Crystal record: Ag2VO3 (P21/c)

The starting structure is that of Ag2BiO3 (Pc), with Bi replaced by V.

VASP relaxed the atoms and the lattice in PBE+U, with PBE PAW potentials (O, V_pv, Ag), a 520 eV cutoff, Gaussian smearing of 0.05 eV, U = 3.25 eV on V d and 5×4×3 k-points along the computed cell's own vectors. r2SCAN was run once at that geometry, with no U, from the same starting spins. The spins are collinear and spin–orbit coupling is left out, so no moment has an orbital part. An atom's moment is the part within a sphere round it, so the atoms' moments needn't add up to the cell's. In a test, such moments on V to Ni lay typically 0.2 to 0.4 μB from measured ordered moments. In a test, a search of spin orders like the one below ended with antiparallel spins for three in four known antiferromagnets, and with parallel ones for seven in eight ferromagnets.

Computing times, on virtual CPUs of a shared Intel Xeon server
Method | k-points | Work | Runs | Total CPU time
PBE+U (VASP) | 5×4×3 | 1 cell of 24 atoms, relaxed | 5 | 4.8 h
r2SCAN (VASP) | 5×4×3 | 1 cell of 24 atoms, fixed geometry | 1 | 2.1 h
A total includes any relaxation, mostly from another method's geometry, and further runs for band edges, spin states, other properties or references, whose cells and meshes can differ.

The atoms moved far, or the cell changed much in shape, as it relaxed. So its bonds may not be those of the starting structure. The PBE+U formation energy is against the pure elements, each relaxed by the same method but with no U on V. It includes the fitted corrections of Wang et al. (2021) that the Materials Project uses: −0.687 eV for each O and −1.700 eV for each V. In a test on known compounds, such values lay typically 0.05 eV per atom from measured enthalpies, and over 0.18 in one case of ten. It doesn't show whether the crystal is stable against other compounds.

The crystal is monoclinic (P21/c). Its 24-atom cell in fractional coordinates:
a, b, c = 5.525, 6.517, 11.502 Å; α, β, γ = 90°, 123.81°, 90°
O 0.8252 0.3228 0.239
O 0.8503 0.0696 0.0472
O 0.6471 0.5696 0.4473
O 0.6722 0.8228 0.2555
O 0.8252 0.6772 0.739
O 0.2353 0.4284 0.0315
O 0.8503 0.9304 0.5472
O 0.2621 0.9284 0.463
O 0.2353 0.5716 0.5315
O 0.2621 0.0716 0.963
O 0.6471 0.4304 0.9473
O 0.6722 0.1772 0.7555
V 0.5806 0.2651 0.0667
V 0.5806 0.7349 0.5667
V 0.9168 0.7651 0.4278
V 0.9168 0.2349 0.9278
Ag 0.2487 0.25 0.4973
Ag 0.2305 0.4542 0.2412
Ag 0.2669 0.0458 0.7533
Ag 0.7487 0.25 0.4973
Ag 0.7487 0.75 0.9973
Ag 0.2669 0.9542 0.2533
Ag 0.2305 0.5458 0.7412
Ag 0.2487 0.75 0.9973

Spin moments in μB, in the same order of atoms:
PBE+U: −0.08 −0.02 −0.02 −0.08 −0.08 −0.02 −0.02 −0.02 −0.02 −0.02 −0.02 −0.08 1.06 1.06 1.06 1.06 0.00 0.00 0.00 0.01 0.01 0.00 0.00 0.00
r2SCAN: −0.09 −0.01 −0.01 −0.09 −0.09 −0.02 −0.01 −0.02 −0.02 −0.02 −0.01 −0.09 1.02 1.02 1.02 1.02 0.00 0.01 0.01 0.02 0.02 0.01 0.01 0.00

Property | Method and value
Net spin moment of the 24-atom cell | PBE+U gives 4.00 μB, r2SCAN gives 4.00 μB
Formation energy | PBE+U gives −1.339 eV/atom
Volume | PBE+U gives 14.34 Å³ per atom

In PBE+U the state given has parallel spins, and a gap at the computed k-points. Its spins started with sizes of 3 μB on V. The crystal was first relaxed from a start with parallel spins, and two other patterns of signs were then tried at that geometry. The first state is the one given. The nearest other had antiparallel spins that cancel, and lay within 1 meV per atom of V of it, above or below. So small a difference leaves the true order open. The relaxation kept the symmetry of the atoms and their starting spins. Any distortions of under 0.02 Å were then averaged out. The crystal started in the space group Pc and ended in P21/c.